Relaxed structures: InGa2Al3N6

One point defect at a time was put into InGa2Al3N6: N vacancy (site 3 of 6); Al vacancy (site 2 of 3). The perfect cell has 24 atoms. Its lattice was held, and the atoms relaxed.

InGa2Al3N6 (Cm), relaxed in PBE (VASP):
{"group": "Cm", "cell": {"a": 16.826, "b": 3.222, "c": 5.238, "beta": 90.21}, "sites": [["Al", "2a", 0.1154, 0, 0.9981], ["Al", "2a", 0.2227, 0, 0.4985], ["Al", "2a", 0.3853, 0.5, 0.5056], ["Ga", "2a", 0.0591, 0.5, 0.5011], ["Ga", "2a", 0.2728, 0.5, 0.9997], ["In", "2a", 0.4458, 0, 0.0034], ["N", "2a", 0.0673, 0.5, 0.8792], ["N", "2a", 0.1149, 0, 0.3666], ["N", "2a", 0.2193, 0, 0.8666], ["N", "2a", 0.2764, 0.5, 0.3832], ["N", "2a", 0.3783, 0.5, 0.8611], ["N", "2a", 0.4424, 0, 0.4169]]}

A neutral N vacancy (site 3 of 6) in InGa2Al3N6 (Cm), 24-atom cell, relaxed in PBE (VASP):
23
Lattice="-0.0095 -3.2219 5.2376 0.0095 -3.2219 -5.2376 8.4129 1.611 -0.0154" pbc="T T T"
N 2.091 -3.201 -4.528
Al 1.929 -3.214 -2.666
Ga 7.417 -3.221 -2.657
Al 4.644 -1.609 -2.461
N 0.965 -4.832 -2.21
N 0.959 -1.611 -2.195
N 3.757 -3.227 -2.027
N 6.478 -1.613 -1.938
In 0.9 -4.837 -0.034
Al 6.401 -4.841 -0.036
In 0.945 -1.608 -0.023
Al 6.465 -1.61 0.007
Ga 3.907 0.094 0.042
Ga 3.899 -3.312 0.05
N 7.242 -3.246 0.614
N 7.26 0.019 0.607
N 2.073 -3.244 0.709
N 4.721 -1.61 0.68
Al 1.917 -3.228 2.571
Ga 7.406 -3.223 2.592
Al 4.654 -1.609 2.601
N 3.746 -3.213 3.208
N 6.462 -1.61 3.284

A neutral Al vacancy (site 2 of 3) in InGa2Al3N6 (Cm), 24-atom cell, spin-polarized, relaxed in PBE (VASP):
23
Lattice="-0.0095 -3.2219 5.2376 0.0095 -3.2219 -5.2376 8.4129 1.611 -0.0154" pbc="T T T"
N 2.055 -3.226 -4.505
Al 1.947 -3.222 -2.638
Ga 7.446 -3.195 -2.623
Al 4.678 -1.608 -2.587
N 0.995 -4.831 -2.169
N 0.995 -1.619 -2.164
N 3.776 -3.227 -2.014
N 6.484 -1.609 -1.935
In 0.898 -4.846 -0.01
Ga 3.839 -3.218 -0.035
In 0.904 -1.614 -0.009
Al 6.426 -1.603 -0.014
Ga 3.823 0.001 -0.03
N 2.068 -3.237 0.723
N 7.347 -3.051 0.696
N 4.682 -1.605 0.658
N 7.351 -0.159 0.693
N 4.532 -4.83 0.763
Al 1.928 -3.228 2.589
Ga 7.436 -3.246 2.621
Al 4.637 -1.611 2.588
N 6.483 -1.61 3.058
N 3.758 -3.213 3.228
